Relaxed structures: Sc3CoC4

Films of Sc3CoC4 with (100) faces were cut to different thicknesses. Each has the bulk's composition, and bare surfaces. The in-plane lattice was held at the bulk's, and all atoms relaxed.

Sc3CoC4 (Immm), relaxed in r2SCAN (VASP):
{"group": "Immm", "cell": {"a": 3.44, "b": 4.322, "c": 11.945}, "sites": [["C", "8l", 0, 0.1677, 0.3765], ["Co", "2b", 0, 0.5, 0.5], ["Sc", "2d", 0, 0.5, 0], ["Sc", "4i", 0, 0, 0.1881]]}

The (100) surface of Sc3CoC4 (Immm), 3.4 Å film, relaxed in r2SCAN (VASP):
16
Lattice="11.9448 0 0 0 4.322 0 0 0 14.7001" pbc="T T F"
Sc 5.972 0 5.592
Sc 3.234 2.161 6.347
Sc 8.711 2.161 6.347
Co 5.972 2.161 6.974
C 4.592 0.691 7.231
C 7.353 0.691 7.231
C 4.592 3.631 7.231
C 7.353 3.631 7.231
C 1.38 1.47 7.469
C 10.564 1.47 7.469
C 1.38 2.852 7.469
C 10.564 2.852 7.469
Co 0 0 7.727
Sc 2.739 0 8.353
Sc 9.206 0 8.353
Sc 0 2.161 9.109

The (100) surface of Sc3CoC4 (Immm), 5.1 Å film, relaxed in r2SCAN (VASP):
24
Lattice="11.9448 0 0 0 4.322 0 0 0 16.4003" pbc="T T F"
C 1.457 1.49 6.539
C 10.488 1.49 6.539
Sc 3.64 2.161 6.525
Sc 8.305 2.161 6.525
C 1.457 2.832 6.539
C 10.488 2.832 6.539
Co 0 0 6.565
Sc 5.972 0 6.594
Sc 2.191 0 8.2
Sc 9.754 0 8.2
C 4.479 0.751 8.2
C 7.465 0.751 8.2
Sc 0 2.161 8.2
Co 5.972 2.161 8.2
C 4.479 3.571 8.2
C 7.465 3.571 8.2
Co 0 0 9.835
Sc 5.972 0 9.806
C 1.457 1.49 9.861
C 10.488 1.49 9.861
Sc 3.64 2.161 9.875
Sc 8.305 2.161 9.875
C 1.457 2.832 9.861
C 10.488 2.832 9.861

The (100) surface of Sc3CoC4 (Immm), 6.8 Å film, relaxed in r2SCAN (VASP):
32
Lattice="11.9448 0 0 0 4.322 0 0 0 18.1004" pbc="T T F"
Sc 5.972 0 6.401
Sc 3.519 2.161 6.451
Sc 8.425 2.161 6.451
C 1.371 1.488 6.722
C 10.574 1.488 6.722
C 1.371 2.834 6.722
C 10.574 2.834 6.722
Co 0 0 6.77
Co 5.972 2.161 7.901
C 4.456 0.74 7.968
C 7.489 0.74 7.968
C 4.456 3.582 7.968
C 7.489 3.582 7.968
Sc 2.209 0 8.229
Sc 9.736 0 8.229
Sc 0 2.161 8.499
Sc 5.972 0 9.601
Sc 3.764 2.161 9.872
Sc 8.181 2.161 9.872
C 1.517 1.421 10.133
C 10.428 1.421 10.133
C 1.517 2.901 10.133
C 10.428 2.901 10.133
Co 0 0 10.2
Co 5.972 2.161 11.331
C 4.602 0.673 11.379
C 7.343 0.673 11.379
C 4.602 3.649 11.379
C 7.343 3.649 11.379
Sc 2.453 0 11.65
Sc 9.492 0 11.65
Sc 0 2.161 11.699

The (100) surface of Sc3CoC4 (Immm), 8.5 Å film, relaxed in r2SCAN (VASP):
40
Lattice="11.9448 0 0 0 4.322 0 0 0 19.8006" pbc="T T F"
Sc 5.972 0 6.536
Sc 3.624 2.161 6.494
Sc 8.321 2.161 6.494
Co 0 0 6.6
C 1.427 1.491 6.571
C 10.518 1.491 6.571
C 1.427 2.831 6.571
C 10.518 2.831 6.571
Sc 2.231 0 8.147
Sc 9.714 0 8.147
C 4.493 0.739 8.122
C 7.451 0.739 8.122
Co 5.972 2.161 8.114
C 4.493 3.583 8.122
C 7.451 3.583 8.122
Sc 0 2.161 8.282
Co 0 0 9.9
Sc 5.972 0 9.9
C 1.518 1.432 9.9
C 10.426 1.432 9.9
Sc 3.741 2.161 9.9
Sc 8.204 2.161 9.9
C 1.518 2.89 9.9
C 10.426 2.89 9.9
Sc 0 2.161 11.519
Sc 2.231 0 11.654
Sc 9.714 0 11.654
C 4.493 0.739 11.679
C 7.451 0.739 11.679
Co 5.972 2.161 11.687
C 4.493 3.583 11.679
C 7.451 3.583 11.679
Co 0 0 13.201
C 1.427 1.491 13.23
C 10.518 1.491 13.23
C 1.427 2.831 13.23
C 10.518 2.831 13.23
Sc 5.972 0 13.265
Sc 3.624 2.161 13.307
Sc 8.321 2.161 13.307
